Crystal record: Au8Ga2Sb (C2/m)

The starting structure is a calculated one from the Alexandria database (agm005861209).

How was it computed?
The geometry is from PBEsol (VASP, 450 eV cutoff) under symmetry constraints. Values from the hybrid HSE06 (our DFT code), the machine-learned potential MACE-MPA-0 and r2SCAN-L (VASP) follow a separate relaxation.

Computing times, on virtual CPUs of a shared AMD EPYC server
Method | k-points | One run
PBEsol (VASP) | 9×5×9 | not given
r2SCAN-L (VASP) | 9×5×9 | not given
r2SCAN (our DFT code) | 9×5×9 | 61 s on 2 CPUs
HSE06 (our DFT code) | 9×5×9 | 4 min on 16 CPUs
MACE-MPA-0 | n/a | under 1 s on 1 CPU
One run is the wall time to compute the 11-atom cell from scratch, at fixed geometry with those k-points, plus any analysis of its bands, orbitals and charges, which differs between methods.

HSE06 tends to make a metal's bands too wide and its moments too large, so a GGA is often nearer to measurement. r2SCAN-L is an orbital-free form of r2SCAN, which takes the density's Laplacian in place of the kinetic energy density. The density of states is a broadened average over interpolated bands, and can be 20% or more from the value at the Fermi level itself. A review of the runs doubts the density of states from PBEsol (VASP), r2SCAN-L (VASP), r2SCAN (our DFT code) and HSE06 (our DFT code), as the k-mesh, or the interpolation on it, may be too coarse.

Where are the atoms?
The crystal is monoclinic, C2/m (No. 12), with a = 16.200 Å, b = 3.846 Å, c = 6.522 Å, β = 106.2°. Its sites are Ga 4i (0.2902, 0, 0.333); Sb 2a (0, 0, 0); Au 4i (0.0909, 0, 0.448), 4i (0.8227, 0, 0.066), 4i (0.6697, 0, 0.252), 4i (0.4512, 0, 0.276).

What is known of its stability?
At 0 K, MACE-MPA-0 finds no imaginary vibration in a supercell of 44 atoms.

What does the calculation predict?
Method | Formation energy (eV/atom) | Volume per atom (Å³) | Bulk modulus (GPa) | Density of states within 0.4 eV of E_F (states/eV per atom)
PBEsol | −0.062 | 17.74 | n/a | 0.31
HSE06 | −0.041 | 18.20 | n/a | 0.27
MACE-MPA-0 | −0.055 | 18.78 | 92 | n/a
r2SCAN-L | −0.012 | 19.18 | n/a | 0.32

It has no band gap in PBEsol. It has none in HSE06 either. TM in the program VASP has no result, as its relaxation didn't settle in 14 steps.